Magnetic moments of Hf4FeP (P4/mcc)

The starting structure is Materials Project mp-1102664.

VASP relaxed the atoms and the lattice in PBE, with PBE PAW potentials (P, Fe_pv, Hf_pv), a 520 eV cutoff, Gaussian smearing of 0.1 eV and 4×4×5 k-points along the computed cell's own vectors. The spins are collinear and spin–orbit coupling is left out, so no moment has an orbital part. An atom's moment is the part within a sphere round it, so the atoms' moments needn't add up to the cell's.

Computing times, on virtual CPUs of a shared server
Method | k-points | Work | Runs | Total CPU time
PBE (VASP) | 4×4×5 | 1 cell of 12 atoms, relaxed | 7 | 6.2 h
A total includes any relaxation, mostly from another method's geometry, and further runs for band edges, spin states, other properties or references, whose cells and meshes can differ.

The PBE formation energy is against the pure elements, each relaxed by the same method, and has no fitted corrections. In a test on known compounds, such values lay typically 0.05 eV per atom from measured enthalpies, and over 0.18 in one case of ten. It doesn't show whether the crystal is stable against other compounds.

The crystal is tetragonal, P4/mcc (No. 124), with a = 6.304 Å, c = 5.484 Å. These and the sites are of the conventional cell, and the computed one has 12 atoms.

Element | Site | Position | Spin moment in PBE (μB)
P | 2c | 1/2, 1/2, 1/4 | 0.00
Fe | 2a | 0, 0, 1/4 | 0.00
Hf | 8m | 0.3239, 0.1592, 0 | 0.00

Property | Method and value
Net spin moment of the 12-atom cell | PBE gives 0.00 μB
Formation energy | PBE gives −0.556 eV/atom
Volume | PBE gives 18.16 Å³ per atom

In PBE the state given has no atom with a moment of 0.1 μB or more, and no gap or one of under 0.1 eV. Its spins started with sizes of 3 μB on Fe. The crystal was first relaxed from a start with parallel spins, and two other patterns of signs were then tried at that geometry. Both ended with much the same moments as the first. An order that wasn't tried may lie lower. The relaxation kept the symmetry of the atoms and their starting spins. Any distortions of under 0.02 Å were then averaged out.